Relaxed structures: MgScAlO4

Films of MgScAlO4 with (11-20) faces were cut to different thicknesses. Each has the bulk's composition, and bare surfaces. Indices refer to the conventional cell of the ordered crystal (R3m). The in-plane lattice was held at the bulk's, and all atoms relaxed.

MgScAlO4 (R3m), relaxed in PBE:
{"group": "R3m", "cell": {"a": 3.267, "c": 25.074}, "sites": [["Al", "3a", 0, 0, 0.7867], ["Mg", "3a", 0, 0, 0.2172], ["O", "3a", 0, 0, 0.1207], ["O", "3a", 0, 0, 0.2969], ["O", "3a", 0, 0, 0.7122], ["O", "3a", 0, 0, 0.8619], ["Sc", "3a", 0, 0, 0.0046]]}

The (11-20) surface of MgScAlO4 (R3m), 4.9 Å film, relaxed in PBE:
21
Lattice="8.5682 0 0 -1.2456 5.5197 0 0 0 16.2669" pbc="T T F"
O 0.933 1.267 6.392
O 4.427 1.875 6.377
Mg 4.659 3.817 6.523
Al 2.644 1.775 6.645
Sc -0.391 2.808 6.642
O 2.393 3.558 6.582
O 6.645 4.139 6.579
O 2.899 0.7 8.133
Mg 5.253 1.241 8.133
O 7.323 1.653 8.133
O 0.294 3.951 8.133
Al 2.204 4.456 8.133
O 4.095 4.826 8.133
Sc 7.314 5.418 8.133
Al 2.644 1.775 9.622
Sc -0.391 2.808 9.625
O 2.393 3.558 9.685
Mg 4.659 3.817 9.744
O 6.645 4.139 9.688
O 0.933 1.267 9.875
O 4.427 1.875 9.89

The (11-20) surface of MgScAlO4 (R3m), 6.5 Å film, relaxed in PBE:
28
Lattice="8.5682 0 0 -1.2456 5.5197 0 0 0 17.9004" pbc="T T F"
O 4.341 1.953 6.311
O 0.964 1.114 6.451
Mg 4.861 3.791 6.527
O 6.767 4.119 6.527
O 2.023 3.445 6.643
Al 2.617 1.751 6.692
Sc -0.207 2.886 6.806
Sc 0.002 0.014 7.926
Mg 5.254 1.201 8.002
O 7.24 1.649 8.015
O 4.033 4.73 8.046
Al 2.119 4.422 8.131
O 3.067 0.735 8.195
O 0.246 4.071 8.358
O 0.869 1.311 9.543
O 2.444 3.495 9.705
Al 2.742 1.662 9.769
O 4.656 1.97 9.854
Mg 4.631 3.96 9.898
O 6.617 4.409 9.886
Sc -0.621 2.774 9.975
Sc 0.415 0.126 11.094
Al 1.994 4.511 11.209
O 2.646 0.686 11.257
Mg 5.484 1.031 11.374
O 7.389 1.359 11.373
O 0.341 3.874 11.45
O 3.719 4.713 11.589

The (11-20) surface of MgScAlO4 (R3m), 8.2 Å film, relaxed in PBE:
35
Lattice="8.5682 0 0 -1.2456 5.5197 0 0 0 19.5339" pbc="T T F"
O 4.339 1.954 6.331
O 0.963 1.106 6.448
Mg 4.887 3.795 6.523
O 2.013 3.437 6.641
O 6.789 4.121 6.56
Al 2.611 1.742 6.692
Sc -0.182 2.879 6.732
Mg 5.265 1.202 7.993
O 7.276 1.646 8.022
O 3.987 4.745 7.985
Sc 0.072 0.004 8.051
Al 2.115 4.403 8.149
O 2.992 0.707 8.206
O 0.266 3.993 8.342
O 0.87 1.276 9.767
Al 2.715 1.634 9.767
O 4.674 1.993 9.767
Sc 7.854 2.757 9.767
O 2.494 3.514 9.767
Mg 4.629 3.987 9.767
O 6.553 4.456 9.767
O 0.266 3.993 11.192
O 2.992 0.707 11.328
Al 2.115 4.403 11.385
Sc 0.072 0.004 11.483
Mg 5.265 1.202 11.541
O 7.276 1.646 11.512
O 3.987 4.745 11.549
Al 2.611 1.742 12.842
Sc -0.182 2.879 12.802
O 2.013 3.437 12.893
Mg 4.887 3.795 13.011
O 6.789 4.121 12.974
O 0.963 1.106 13.085
O 4.339 1.954 13.203
